Relaxed structures: LuMn4Al8

Hydrostatic pressure was applied to LuMn4Al8. The atoms and the lattice relaxed at each pressure.

LuMn4Al8 (I4/mmm), relaxed in r2SCAN (VASP):
{"group": "I4/mmm", "cell": {"a": 8.7, "c": 4.858}, "sites": [["Al", "8i", 0, 0.342, 0], ["Al", "8j", 0, 0.2167, 0.5], ["Lu", "2a", 0, 0, 0], ["Mn", "8f", 0.25, 0.25, 0.25]]}

LuMn4Al8 (I4/mmm), relaxed in PBE (CP2K):
{"group": "I4/mmm", "cell": {"a": 8.732, "c": 4.899}, "sites": [["Al", "8i", 0, 0.341, 0], ["Al", "8j", 0, 0.2164, 0.5], ["Lu", "2a", 0, 0, 0], ["Mn", "8f", 0.25, 0.25, 0.25]]}

LuMn4Al8 (I4/mmm), at 2 GPa, relaxed in PBEsol (GPAW):
{"group": "I4/mmm", "cell": {"a": 8.643, "c": 4.863}, "sites": [["Al", "8i", 0, 0.3403, 0], ["Al", "8j", 0, 0.2162, 0.5], ["Lu", "2a", 0, 0, 0], ["Mn", "8f", 0.25, 0.25, 0.25]]}

LuMn4Al8 (I4/mmm), at 2 GPa, relaxed in r2SCAN (VASP):
{"group": "I4/mmm", "cell": {"a": 8.661, "c": 4.838}, "sites": [["Al", "8i", 0, 0.3422, 0], ["Al", "8j", 0, 0.2164, 0.5], ["Lu", "2a", 0, 0, 0], ["Mn", "8f", 0.25, 0.25, 0.25]]}

LuMn4Al8 (I4/mmm), at 2 GPa, relaxed in PBE (CP2K):
{"group": "I4/mmm", "cell": {"a": 8.691, "c": 4.876}, "sites": [["Al", "8i", 0, 0.3414, 0], ["Al", "8j", 0, 0.2162, 0.5], ["Lu", "2a", 0, 0, 0], ["Mn", "8f", 0.25, 0.25, 0.25]]}

LuMn4Al8 (I4/mmm), at 4 GPa, relaxed in PBEsol (GPAW):
{"group": "I4/mmm", "cell": {"a": 8.606, "c": 4.842}, "sites": [["Al", "8i", 0, 0.3407, 0], ["Al", "8j", 0, 0.216, 0.5], ["Lu", "2a", 0, 0, 0], ["Mn", "8f", 0.25, 0.25, 0.25]]}

LuMn4Al8 (I4/mmm), at 4 GPa, relaxed in r2SCAN (VASP):
{"group": "I4/mmm", "cell": {"a": 8.624, "c": 4.819}, "sites": [["Al", "8i", 0, 0.3425, 0], ["Al", "8j", 0, 0.2163, 0.5], ["Lu", "2a", 0, 0, 0], ["Mn", "8f", 0.25, 0.25, 0.25]]}

LuMn4Al8 (I4/mmm), at 4 GPa, relaxed in PBE (CP2K):
{"group": "I4/mmm", "cell": {"a": 8.652, "c": 4.855}, "sites": [["Al", "8i", 0, 0.3417, 0], ["Al", "8j", 0, 0.2161, 0.5], ["Lu", "2a", 0, 0, 0], ["Mn", "8f", 0.25, 0.25, 0.25]]}

LuMn4Al8 (I4/mmm), at 8 GPa, relaxed in PBEsol (GPAW):
{"group": "I4/mmm", "cell": {"a": 8.537, "c": 4.805}, "sites": [["Al", "8i", 0, 0.3413, 0], ["Al", "8j", 0, 0.2159, 0.5], ["Lu", "2a", 0, 0, 0], ["Mn", "8f", 0.25, 0.25, 0.25]]}

LuMn4Al8 (I4/mmm), at 8 GPa, relaxed in r2SCAN (VASP):
{"group": "I4/mmm", "cell": {"a": 8.557, "c": 4.784}, "sites": [["Al", "8i", 0, 0.3429, 0], ["Al", "8j", 0, 0.216, 0.5], ["Lu", "2a", 0, 0, 0], ["Mn", "8f", 0.25, 0.25, 0.25]]}

LuMn4Al8 (I4/mmm), at 8 GPa, relaxed in PBE (CP2K):
{"group": "I4/mmm", "cell": {"a": 8.58, "c": 4.816}, "sites": [["Al", "8i", 0, 0.3423, 0], ["Al", "8j", 0, 0.2159, 0.5], ["Lu", "2a", 0, 0, 0], ["Mn", "8f", 0.25, 0.25, 0.25]]}
